Relaxed structures: BaPt2Al2

One point defect at a time was put into BaPt2Al2: Ba vacancy; Al-on-Pt antisite (5-fold site); Pt interstitial. The perfect cell has 30 atoms. Its lattice was held, and the atoms relaxed.

BaPt2Al2 (P4/nmm), relaxed in PBEsol:
{"group": "P4/nmm", "origin": 2, "cell": {"a": 4.43, "c": 10.414}, "sites": [["Al", "2b", 0.25, 0.75, 0.5], ["Al", "2c", 0.25, 0.25, 0.1172], ["Ba", "2c", 0.25, 0.25, 0.7551], ["Pt", "2a", 0.25, 0.75, 0], ["Pt", "2c", 0.25, 0.25, 0.3736]]}

A neutral Ba vacancy in BaPt2Al2 (P4/nmm), 30-atom cell, relaxed in r2SCAN:
{"group": "Cmm2", "cell": {"a": 6.331, "b": 18.992, "c": 10.5}, "sites": [["Al", "2a", 0, 0, 0.8879], ["Al", "2b", 0, 0.5, 0.1283], ["Al", "4c", 0.25, 0.25, 0.498], ["Al", "4e", 0, 0.1612, 0.1177], ["Al", "4e", 0, 0.3359, 0.8944], ["Al", "8f", 0.2363, 0.0794, 0.4894], ["Ba", "2b", 0, 0.5, 0.7526], ["Ba", "4e", 0, 0.1679, 0.7567], ["Ba", "4e", 0, 0.3338, 0.2447], ["Pt", "2a", 0, 0, 0.6266], ["Pt", "2b", 0, 0.5, 0.3743], ["Pt", "4c", 0.25, 0.25, 0.0049], ["Pt", "4e", 0, 0.1675, 0.3723], ["Pt", "4e", 0, 0.3362, 0.6154], ["Pt", "8f", 0.249, 0.4204, 0.0048]]}

A neutral Ba vacancy in BaPt2Al2 (P4/nmm), 30-atom cell, relaxed in PBEsol:
{"group": "Cmm2", "cell": {"a": 6.265, "b": 18.796, "c": 10.414}, "sites": [["Al", "2a", 0, 0, 0.8842], ["Al", "2b", 0, 0.5, 0.1299], ["Al", "4c", 0.25, 0.25, 0.4994], ["Al", "4e", 0, 0.1612, 0.1196], ["Al", "4e", 0, 0.3354, 0.8876], ["Al", "8f", 0.2392, 0.0805, 0.4912], ["Ba", "2b", 0, 0.5, 0.7529], ["Ba", "4e", 0, 0.1674, 0.7569], ["Ba", "4e", 0, 0.3334, 0.2438], ["Pt", "2a", 0, 0, 0.6279], ["Pt", "2b", 0, 0.5, 0.3746], ["Pt", "4c", 0.25, 0.25, 0.0037], ["Pt", "4e", 0, 0.1678, 0.3718], ["Pt", "4e", 0, 0.336, 0.6211], ["Pt", "8f", 0.248, 0.42, 0.0032]]}

A neutral Al-on-Pt antisite (5-fold site) in BaPt2Al2 (P4/nmm), 30-atom cell, relaxed in r2SCAN:
{"group": "Cmm2", "cell": {"a": 6.331, "b": 18.992, "c": 10.5}, "sites": [["Al", "2a", 0, 0, 0.6269], ["Al", "2a", 0, 0, 0.9082], ["Al", "2b", 0, 0.5, 0.1197], ["Al", "4c", 0.25, 0.25, 0.4994], ["Al", "4e", 0, 0.1656, 0.1122], ["Al", "4e", 0, 0.3317, 0.881], ["Al", "8f", 0.2342, 0.411, 0.4952], ["Ba", "2a", 0, 0, 0.252], ["Ba", "2b", 0, 0.5, 0.7533], ["Ba", "4e", 0, 0.1645, 0.7546], ["Ba", "4e", 0, 0.3304, 0.242], ["Pt", "2b", 0, 0.5, 0.3732], ["Pt", "4c", 0.25, 0.25, 0.998], ["Pt", "4e", 0, 0.1673, 0.3721], ["Pt", "4e", 0, 0.33, 0.6284], ["Pt", "8f", 0.2403, 0.4149, 0.0026]]}

A neutral Al-on-Pt antisite (5-fold site) in BaPt2Al2 (P4/nmm), 30-atom cell, relaxed in PBEsol:
{"group": "Cmm2", "cell": {"a": 6.265, "b": 18.796, "c": 10.414}, "sites": [["Al", "2a", 0, 0, 0.6313], ["Al", "2a", 0, 0, 0.9047], ["Al", "2b", 0, 0.5, 0.1213], ["Al", "4c", 0.25, 0.25, 0.4989], ["Al", "4e", 0, 0.1661, 0.1163], ["Al", "4e", 0, 0.3316, 0.8779], ["Al", "8f", 0.237, 0.412, 0.4955], ["Ba", "2a", 0, 0, 0.2504], ["Ba", "2b", 0, 0.5, 0.7534], ["Ba", "4e", 0, 0.165, 0.7543], ["Ba", "4e", 0, 0.331, 0.2428], ["Pt", "2b", 0, 0.5, 0.3719], ["Pt", "4c", 0.25, 0.25, 0.9985], ["Pt", "4e", 0, 0.1671, 0.3706], ["Pt", "4e", 0, 0.3303, 0.6286], ["Pt", "8f", 0.2409, 0.4144, 0.0024]]}

A neutral Pt interstitial in BaPt2Al2 (P4/nmm), 30-atom cell, relaxed in r2SCAN:
31
Lattice="4.4766 4.4766 0 -8.9531 4.4766 0 0 0 10.4999" pbc="T T T"
Pt -4.451 4.522 0.038
Pt -2.442 6.727 0.033
Al 0.206 2.239 0.791
Al -4.498 2.266 1.078
Al -4.711 6.649 1.413
Ba -2.073 4.372 2.539
Ba -6.723 4.08 2.583
Ba 2.452 5.041 2.632
Pt 1.837 2.336 2.671
Pt -4.497 2.262 3.899
Pt -4.453 6.623 3.956
Pt -0.14 2.253 4.532
Al -4.427 4.436 5.243
Al -6.624 6.711 5.207
Al -0.059 4.652 5.343
Al -2.25 6.619 5.283
Al -4.439 8.78 5.342
Al -2.454 2.354 5.439
Pt -6.663 4.426 6.522
Pt 2.234 4.519 6.505
Pt -2.264 4.506 6.723
Ba 0.057 2.242 7.819
Ba -4.441 6.632 7.907
Ba -4.566 2.301 8.025
Al 2.278 4.451 9.09
Al -6.745 4.499 9.308
Al -2.19 4.455 9.383
Pt -6.56 6.756 10.299
Pt -2.167 2.149 10.408
Pt 0.098 4.558 10.383
Pt -4.516 8.835 10.451

A neutral Pt interstitial in BaPt2Al2 (P4/nmm), 30-atom cell, relaxed in PBEsol:
31
Lattice="4.4303 4.4303 0 -8.8607 4.4303 0 0 0 10.4145" pbc="T T T"
Pt -4.423 4.468 0.019
Pt -2.403 6.661 0.029
Al 0.181 2.22 0.844
Al -4.455 2.237 1.115
Al -4.641 6.579 1.397
Ba -2.075 4.338 2.524
Ba -6.661 4.029 2.56
Ba 2.414 4.995 2.617
Pt 1.876 2.312 2.653
Pt -4.453 2.239 3.838
Pt -4.399 6.557 3.926
Pt -0.132 2.239 4.426
Al -4.388 4.384 5.206
Al -6.564 6.631 5.192
Al -2.214 6.563 5.245
Al -0.064 4.595 5.291
Al -4.392 8.713 5.295
Al -2.416 2.325 5.388
Pt -6.594 4.385 6.5
Pt 2.205 4.463 6.455
Pt -2.242 4.462 6.681
Ba 0.042 2.227 7.768
Ba -4.396 6.566 7.836
Ba -4.504 2.265 7.958
Al 2.261 4.406 9.002
Al -6.677 4.444 9.172
Al -2.171 4.411 9.287
Pt -6.504 6.674 10.217
Pt -2.161 2.13 10.337
Pt 0.103 4.505 10.309
Pt -4.461 8.748 10.364
